Relaxed structures: Ta3SnS6

In Ta3SnS6, every S atom was replaced by O, Se or Te. Each began in the structure of Ta3SnS6, and the atoms and the lattice relaxed within its symmetry.

Ta3SnSe6 (P63/mcm), held on the lattice of Ta3SnS6, relaxed in PBE (VASP):
{"group": "P6_3/mcm", "cell": {"a": 5.806, "c": 14.71}, "sites": [["Se", "12k", 0, 0.3423, 0.1343], ["Sn", "2b", 0, 0, 0], ["Ta", "2a", 0, 0, 0.25], ["Ta", "4c", "1/3", "2/3", 0.25]]}
